Relaxed structures: Ga2Al2AsSb3

In Ga2Al2AsSb3, every Sb atom was replaced by N or Bi. Each began in the structure of Ga2Al2AsSb3, and the atoms and the lattice relaxed within its symmetry.

Ga2Al2AsSb3 (P3m1), relaxed in r2SCAN:
{"group": "P3m1", "cell": {"a": 4.261, "c": 14.072}, "sites": [["Al", "1a", 0, 0, 0.2466], ["Al", "1c", "2/3", "1/3", 0.5044], ["As", "1a", 0, 0, 0.937], ["Ga", "1a", 0, 0, 0.7613], ["Ga", "1c", "2/3", "1/3", 0.99], ["Sb", "1a", 0, 0, 0.4368], ["Sb", "1c", "2/3", "1/3", 0.1796], ["Sb", "1c", "2/3", "1/3", 0.6945]]}

Ga2Al2AsSb3 (P3m1), relaxed in PBEsol:
{"group": "P3m1", "cell": {"a": 4.248, "c": 14.023}, "sites": [["Al", "1a", 0, 0, 0.2465], ["Al", "1c", "2/3", "1/3", 0.5045], ["As", "1a", 0, 0, 0.9375], ["Ga", "1a", 0, 0, 0.7616], ["Ga", "1c", "2/3", "1/3", 0.9895], ["Sb", "1a", 0, 0, 0.4367], ["Sb", "1c", "2/3", "1/3", 0.1792], ["Sb", "1c", "2/3", "1/3", 0.6947]]}

Ga2Al2AsN3 (P3m1), unstable to distortion according to a learned potential, relaxed in r2SCAN:
{"group": "P3m1", "cell": {"a": 3.074, "c": 13.87}, "sites": [["Al", "1a", 0, 0, 0.3039], ["Al", "1c", "2/3", "1/3", 0.4847], ["As", "1a", 0, 0, 0.8525], ["Ga", "1a", 0, 0, 0.6726], ["Ga", "1c", "2/3", "1/3", 0.1166], ["N", "1a", 0, 0, 0.4397], ["N", "1c", "2/3", "1/3", 0.26], ["N", "1c", "2/3", "1/3", 0.6202]]}

Ga2Al2AsN3 (P3m1), unstable to distortion according to a learned potential, relaxed in PBEsol:
{"group": "P3m1", "cell": {"a": 3.073, "c": 13.45}, "sites": [["Al", "1a", 0, 0, 0.2984], ["Al", "1c", "2/3", "1/3", 0.4852], ["As", "1a", 0, 0, 0.8654], ["Ga", "1a", 0, 0, 0.6795], ["Ga", "1c", "2/3", "1/3", 0.1045], ["N", "1a", 0, 0, 0.4388], ["N", "1c", "2/3", "1/3", 0.2528], ["N", "1c", "2/3", "1/3", 0.6255]]}

Ga2Al2AsBi3 (P3m1), relaxed in PBEsol:
{"group": "P3m1", "cell": {"a": 4.354, "c": 14.384}, "sites": [["Al", "1a", 0, 0, 0.2449], ["Al", "1c", "2/3", "1/3", 0.5059], ["As", "1a", 0, 0, 0.9386], ["Bi", "1a", 0, 0, 0.4361], ["Bi", "1c", "2/3", "1/3", 0.1762], ["Bi", "1c", "2/3", "1/3", 0.6968], ["Ga", "1a", 0, 0, 0.7669], ["Ga", "1c", "2/3", "1/3", 0.9848]]}

Ga2Al2AsBi3 (P3m1), held on the lattice of Ga2Al2AsSb3, relaxed in r2SCAN:
{"group": "P3m1", "cell": {"a": 4.261, "c": 14.072}, "sites": [["Al", "1a", 0, 0, 0.2455], ["Al", "1c", "2/3", "1/3", 0.5056], ["As", "1a", 0, 0, 0.9385], ["Bi", "1a", 0, 0, 0.436], ["Bi", "1c", "2/3", "1/3", 0.1766], ["Bi", "1c", "2/3", "1/3", 0.6961], ["Ga", "1a", 0, 0, 0.7661], ["Ga", "1c", "2/3", "1/3", 0.9859]]}

Ga2Al2AsBi3 (P3m1), held on the lattice of Ga2Al2AsSb3, relaxed in PBEsol:
{"group": "P3m1", "cell": {"a": 4.248, "c": 14.023}, "sites": [["Al", "1a", 0, 0, 0.245], ["Al", "1c", "2/3", "1/3", 0.5061], ["As", "1a", 0, 0, 0.9399], ["Bi", "1a", 0, 0, 0.4357], ["Bi", "1c", "2/3", "1/3", 0.1754], ["Bi", "1c", "2/3", "1/3", 0.6966], ["Ga", "1a", 0, 0, 0.7674], ["Ga", "1c", "2/3", "1/3", 0.9843]]}
